Relaxed structures: WMoN2

In WMoN2, every W atom was replaced by V or Nb. Each began in the structure of WMoN2, and the atoms and the lattice relaxed within its symmetry.

WMoN2 (Imm2), relaxed in PBEsol (our DFT code):
{"group": "Imm2", "cell": {"a": 2.845, "b": 5.697, "c": 4.928}, "sites": [["Mo", "2b", 0, 0.5, 0.0006], ["N", "4d", 0, 0.2549, 0.3333], ["W", "2a", 0, 0, 0.9994]]}

NbMoN2 (Imm2), relaxed in PBEsol (our DFT code):
{"group": "Imm2", "cell": {"a": 2.899, "b": 5.662, "c": 5.0}, "sites": [["Mo", "2b", 0, 0.5, 0.0017], ["N", "4d", 0, 0.2504, 0.3331], ["Nb", "2a", 0, 0, 0.9988]]}

NbMoN2 (Imm2), relaxed in PBE (VASP):
{"group": "Imm2", "cell": {"a": 2.927, "b": 5.712, "c": 5.046}, "sites": [["Mo", "2b", 0, 0.5, 0.0018], ["N", "4d", 0, 0.251, 0.333], ["Nb", "2a", 0, 0, 0.9989]]}

NbMoN2 (Imm2), relaxed in r2SCAN (our DFT code):
{"group": "Imm2", "cell": {"a": 2.919, "b": 5.695, "c": 5.029}, "sites": [["Mo", "2b", 0, 0.5, 0.0016], ["N", "4d", 0, 0.2508, 0.3331], ["Nb", "2a", 0, 0, 0.9988]]}

NbMoN2 (Imm2), held on the lattice of WMoN2, relaxed in PBEsol (our DFT code):
{"group": "Imm2", "cell": {"a": 2.845, "b": 5.697, "c": 4.928}, "sites": [["Mo", "2b", 0, 0.5, 0.0013], ["N", "4d", 0, 0.25, 0.333], ["Nb", "2a", 0, 0, 0.9993]]}

NbMoN2 (Imm2), held on the lattice of WMoN2, relaxed in PBE (VASP):
{"group": "Imm2", "cell": {"a": 2.873, "b": 5.756, "c": 4.978}, "sites": [["Mo", "2b", 0, 0.5, 0.0013], ["N", "4d", 0, 0.2506, 0.333], ["Nb", "2a", 0, 0, 0.9993]]}
